Relaxed structures: RbAu2PSe4

In RbAu2PSe4 at 1.5 GPa, every P atom was replaced by As or Sb. Each began in the structure of RbAu2PSe4, and the atoms and the lattice relaxed at 1.5 GPa within its symmetry.

RbAu2PSe4 (I222), at 1.5 GPa, relaxed in LDA (VASP):
{"group": "I222", "cell": {"a": 6.382, "b": 7.536, "c": 8.254}, "sites": [["Au", "4j", 0, 0.5, 0.1765], ["P", "2c", 0, 0, 0.5], ["Rb", "2a", 0, 0, 0], ["Se", "8k", 0.1881, 0.1837, 0.3453]]}

RbAu2PSe4 (I222), at 1.5 GPa, relaxed in WC (SIESTA) (doubtful: it relaxed to a cell whose proportions differ from the given one's by over 8%):
{"group": "I222", "cell": {"a": 6.524, "b": 7.563, "c": 8.392}, "sites": [["Au", "4j", 0, 0.5, 0.1746], ["P", "2c", 0, 0, 0.5], ["Rb", "2a", 0, 0, 0], ["Se", "8k", 0.1865, 0.1857, 0.3461]]}

RbAu2AsSe4 (I222), at 1.5 GPa, relaxed in HSE06 (our DFT code):
{"group": "I222", "cell": {"a": 6.497, "b": 8.148, "c": 8.76}, "sites": [["As", "2c", 0, 0, 0.5], ["Au", "4j", 0, 0.5, 0.1728], ["Rb", "2a", 0, 0, 0], ["Se", "8k", 0.1961, 0.1727, 0.3437]]}

RbAu2AsSe4 (I222), at 1.5 GPa, relaxed in PBEsol (our DFT code):
{"group": "I222", "cell": {"a": 6.464, "b": 7.8, "c": 8.507}, "sites": [["As", "2c", 0, 0, 0.5], ["Au", "4j", 0, 0.5, 0.1753], ["Rb", "2a", 0, 0, 0], ["Se", "8k", 0.1978, 0.1841, 0.3384]]}

RbAu2AsSe4 (I222), at 1.5 GPa, relaxed in r2SCAN (our DFT code):
{"group": "I222", "cell": {"a": 6.503, "b": 8.076, "c": 8.636}, "sites": [["As", "2c", 0, 0, 0.5], ["Au", "4j", 0, 0.5, 0.1741], ["Rb", "2a", 0, 0, 0], ["Se", "8k", 0.1977, 0.1761, 0.3419]]}

RbAu2AsSe4 (I222), at 1.5 GPa, relaxed in LDA (VASP) (doubtful: it relaxed to a cell whose proportions differ from the given one's by over 8%):
{"group": "I222", "cell": {"a": 6.5, "b": 7.518, "c": 8.307}, "sites": [["As", "2c", 0, 0, 0.5], ["Au", "4j", 0, 0.5, 0.1745], ["Rb", "2a", 0, 0, 0], ["Se", "8k", 0.1979, 0.1912, 0.3353]]}

RbAu2AsSe4 (I222), at 1.5 GPa, relaxed in WC (SIESTA) (doubtful: it relaxed to a cell whose proportions differ from the given one's by over 8%):
{"group": "I222", "cell": {"a": 6.646, "b": 7.535, "c": 8.518}, "sites": [["As", "2c", 0, 0, 0.5], ["Au", "4j", 0, 0.5, 0.1716], ["Rb", "2a", 0, 0, 0], ["Se", "8k", 0.1965, 0.1938, 0.3354]]}

RbAu2SbSe4 (I222), at 1.5 GPa, relaxed in HSE06 (our DFT code):
{"group": "I222", "cell": {"a": 6.622, "b": 8.323, "c": 8.833}, "sites": [["Au", "4j", 0, 0.5, 0.1733], ["Rb", "2a", 0, 0, 0], ["Sb", "2c", 0, 0, 0.5], ["Se", "8k", 0.2089, 0.1777, 0.3335]]}

RbAu2SbSe4 (I222), at 1.5 GPa, relaxed in PBEsol (our DFT code):
{"group": "I222", "cell": {"a": 6.573, "b": 7.975, "c": 8.583}, "sites": [["Au", "4j", 0, 0.5, 0.1743], ["Rb", "2a", 0, 0, 0], ["Sb", "2c", 0, 0, 0.5], ["Se", "8k", 0.2105, 0.1893, 0.3276]]}

RbAu2SbSe4 (I222), at 1.5 GPa, relaxed in r2SCAN (our DFT code):
{"group": "I222", "cell": {"a": 6.644, "b": 8.233, "c": 8.706}, "sites": [["Au", "4j", 0, 0.5, 0.1736], ["Rb", "2a", 0, 0, 0], ["Sb", "2c", 0, 0, 0.5], ["Se", "8k", 0.2109, 0.1811, 0.3315]]}

RbAu2SbSe4 (I222), at 1.5 GPa, relaxed in LDA (VASP):
{"group": "I222", "cell": {"a": 6.594, "b": 7.704, "c": 8.399}, "sites": [["Au", "4j", 0, 0.5, 0.1732], ["Rb", "2a", 0, 0, 0], ["Sb", "2c", 0, 0, 0.5], ["Se", "8k", 0.2104, 0.1959, 0.3243]]}

RbAu2SbSe4 (I222), at 1.5 GPa, relaxed in WC (SIESTA) (doubtful: it relaxed to a cell whose proportions differ from the given one's by over 8%):
{"group": "I222", "cell": {"a": 6.73, "b": 7.66, "c": 8.676}, "sites": [["Au", "4j", 0, 0.5, 0.1684], ["Rb", "2a", 0, 0, 0], ["Sb", "2c", 0, 0, 0.5], ["Se", "8k", 0.2075, 0.1999, 0.3253]]}
